Relaxed structures: CaMgSn

The amount of Cd in CaMgSn was varied, by putting it in place of one Mg atom in cells of 24 and 12 atoms. In each cell the atoms and the lattice relaxed.

CaMgSn (Pnma), relaxed in r2SCAN (our DFT code):
{"group": "Pnma", "cell": {"a": 7.868, "b": 4.697, "c": 8.744}, "sites": [["Ca", "4c", 0.0188, 0.25, 0.8163], ["Mg", "4c", 0.1433, 0.25, 0.4366], ["Sn", "4c", 0.2336, 0.75, 0.6152]]}

CaMgSn (Pnma), relaxed in PBEsol (our DFT code):
{"group": "Pnma", "cell": {"a": 7.759, "b": 4.67, "c": 8.706}, "sites": [["Ca", "4c", 0.019, 0.25, 0.8152], ["Mg", "4c", 0.1457, 0.25, 0.4367], ["Sn", "4c", 0.2355, 0.75, 0.6159]]}

CaMgSn (Pnma), relaxed in OFR2 (VASP):
{"group": "Pnma", "cell": {"a": 7.775, "b": 4.651, "c": 8.679}, "sites": [["Ca", "4c", 0.0197, 0.25, 0.8168], ["Mg", "4c", 0.1436, 0.25, 0.4369], ["Sn", "4c", 0.2345, 0.75, 0.6161]]}

CaMgSn (Pnma), relaxed in HSE06 (our DFT code):
{"group": "Pnma", "cell": {"a": 7.88, "b": 4.703, "c": 8.764}, "sites": [["Ca", "4c", 0.0192, 0.25, 0.8171], ["Mg", "4c", 0.1437, 0.25, 0.437], ["Sn", "4c", 0.2332, 0.75, 0.6163]]}

CaMgSn (Pnma), relaxed in LDA (CP2K):
{"group": "Pnma", "cell": {"a": 7.711, "b": 4.612, "c": 8.67}, "sites": [["Ca", "4c", 0.0207, 0.25, 0.8173], ["Mg", "4c", 0.1452, 0.25, 0.4367], ["Sn", "4c", 0.2365, 0.75, 0.6171]]}

Cd substituting for Mg in CaMgSn (Pnma), 12.5% Cd, relaxed in r2SCAN (our DFT code):
24
Lattice="-7.8668 4.6911 -0.007 7.8668 4.6911 0.007 -0.0079 -4.6911 -8.7415" pbc="T T T"
Cd -2.82 1.173 -8.18
Mg 5.054 1.173 -8.181
Sn -5.817 1.173 -7.737
Sn 2.097 1.173 -7.729
Ca -0.17 -1.145 -7.144
Ca -0.17 3.49 -7.144
Ca -4.078 3.485 -5.997
Ca 3.789 3.552 -5.99
Sn -1.829 1.173 -5.351
Sn 6.019 1.173 -5.386
Mg 1.145 1.173 -4.922
Mg 1.119 5.864 -4.921
Mg -1.121 -1.19 -3.822
Mg -1.121 3.535 -3.822
Sn -6.026 3.519 -3.368
Sn 1.841 3.518 -3.361
Ca -3.804 1.173 -2.763
Ca 4.09 1.173 -2.742
Ca 0.161 1.173 -1.606
Ca 0.131 5.864 -1.589
Sn -2.091 3.496 -1.021
Sn 5.775 3.541 -1.014
Mg -5.069 3.518 -0.559
Mg 2.798 3.519 -0.552

Cd substituting for Mg in CaMgSn (Pnma), 12.5% Cd, relaxed in PBEsol (our DFT code):
24
Lattice="-7.7504 4.6643 -0.0092 7.7504 4.6643 0.0092 -0.0103 -4.6643 -8.7011" pbc="T T T"
Cd -2.769 1.166 -8.144
Mg 4.999 1.166 -8.142
Sn -5.746 1.166 -7.699
Sn 2.055 1.166 -7.688
Ca -0.17 -1.135 -7.1
Ca -0.17 3.467 -7.1
Ca -4.019 3.465 -5.984
Ca 3.732 3.531 -5.975
Sn 5.913 1.166 -5.363
Sn -1.819 1.166 -5.339
Mg 1.145 1.166 -4.899
Mg 1.119 5.83 -4.897
Mg -1.126 -1.181 -3.804
Mg -1.126 3.513 -3.804
Sn -5.922 3.499 -3.351
Sn 1.828 3.497 -3.342
Ca -3.746 1.166 -2.741
Ca 4.029 1.166 -2.714
Ca 0.158 1.166 -1.607
Ca 0.131 5.83 -1.588
Sn -2.047 3.483 -1.017
Sn 5.703 3.514 -1.007
Mg -5.014 3.499 -0.559
Mg 2.736 3.497 -0.55

Cd substituting for Mg in CaMgSn (Pnma), 12.5% Cd, relaxed in OFR2 (VASP):
24
Lattice="-7.7813 4.6429 -0.0077 7.7813 4.6429 0.0077 -0.0087 -4.6429 -8.6863" pbc="T T T"
Cd -2.788 1.161 -8.133
Mg 4.998 1.161 -8.14
Sn -5.756 1.161 -7.673
Sn 2.071 1.161 -7.665
Ca -0.175 -1.135 -7.109
Ca -0.175 3.456 -7.109
Ca -4.041 3.452 -5.949
Ca 3.74 3.512 -5.941
Sn 5.949 1.161 -5.368
Sn -1.814 1.161 -5.334
Mg 1.13 1.161 -4.882
Mg 1.107 5.804 -4.881
Mg -1.108 -1.178 -3.807
Mg -1.108 3.5 -3.807
Sn -5.957 3.483 -3.332
Sn 1.824 3.481 -3.324
Ca -3.755 1.161 -2.756
Ca 4.052 1.161 -2.735
Ca 0.165 1.161 -1.585
Ca 0.138 5.804 -1.569
Sn -2.066 3.463 -1.029
Sn 5.715 3.502 -1.022
Mg -5.015 3.482 -0.548
Mg 2.766 3.483 -0.54

Cd substituting for Mg in CaMgSn (Pnma), 12.5% Cd, relaxed in HSE06 (our DFT code):
24
Lattice="-7.8795 4.6994 -0.0051 7.8795 4.6994 0.0051 -0.0059 -4.6994 -8.7631" pbc="T T T"
Cd -2.821 1.175 -8.205
Mg 5.068 1.175 -8.21
Sn -5.819 1.175 -7.742
Sn 2.107 1.175 -7.738
Ca -0.168 -1.15 -7.168
Ca -0.168 3.5 -7.168
Ca -4.088 3.497 -5.999
Ca 3.792 3.552 -5.994
Sn -1.829 1.175 -5.376
Sn 6.035 1.175 -5.412
Mg 1.148 1.175 -4.931
Mg 1.127 5.874 -4.928
Mg -1.127 -1.192 -3.836
Mg -1.127 3.541 -3.836
Sn -6.039 3.526 -3.364
Sn 1.84 3.523 -3.359
Ca -3.807 1.175 -2.776
Ca 4.1 1.175 -2.762
Ca 0.165 1.175 -1.601
Ca 0.137 5.874 -1.588
Sn -2.098 3.503 -1.033
Sn 5.782 3.546 -1.028
Mg -5.079 3.525 -0.554
Mg 2.8 3.524 -0.549

Cd substituting for Mg in CaMgSn (Pnma), 25% Cd, relaxed in r2SCAN (our DFT code):
12
Lattice="0 -4.693 0 -7.8584 0 -0.0162 -0.0184 0 -8.7309" pbc="T T T"
Cd -2.819 -3.52 -8.17
Sn -5.811 -3.52 -7.736
Ca -0.19 -1.173 -7.137
Ca -4.067 -1.173 -6.017
Sn -1.839 -3.52 -5.354
Mg -6.72 -3.52 -4.93
Mg -1.118 -1.173 -3.819
Sn -6.016 -1.173 -3.374
Ca -3.795 -3.52 -2.74
Ca -7.717 -3.52 -1.606
Sn -2.087 -1.173 -1.029
Mg -5.08 -1.173 -0.57

Cd substituting for Mg in CaMgSn (Pnma), 25% Cd, relaxed in PBEsol (our DFT code):
12
Lattice="0 -4.6615 0 -7.7472 0 -0.0208 -0.0233 0 -8.6827" pbc="T T T"
Cd -2.775 -3.496 -8.131
Sn -5.739 -3.496 -7.69
Ca -0.191 -1.165 -7.089
Ca -4.012 -1.165 -6
Sn -1.832 -3.496 -5.341
Mg -6.613 -3.496 -4.904
Mg -1.123 -1.165 -3.8
Sn -5.919 -1.165 -3.354
Ca -3.74 -3.496 -2.717
Ca -7.608 -3.496 -1.604
Sn -2.046 -1.165 -1.022
Mg -5.026 -1.165 -0.57

Cd substituting for Mg in CaMgSn (Pnma), 25% Cd, relaxed in HSE06 (our DFT code):
12
Lattice="0 -4.7018 0 -7.8752 0 -0.0113 -0.013 0 -8.7533" pbc="T T T"
Cd -2.822 -3.526 -8.199
Sn -5.813 -3.526 -7.738
Ca -0.183 -1.175 -7.163
Ca -4.08 -1.175 -6.012
Sn -1.837 -3.526 -5.382
Mg -6.732 -3.526 -4.933
Mg -1.123 -1.175 -3.836
Sn -6.033 -1.175 -3.366
Ca -3.798 -3.526 -2.759
Ca -7.727 -3.526 -1.598
Sn -2.091 -1.175 -1.041
Mg -5.09 -1.175 -0.56
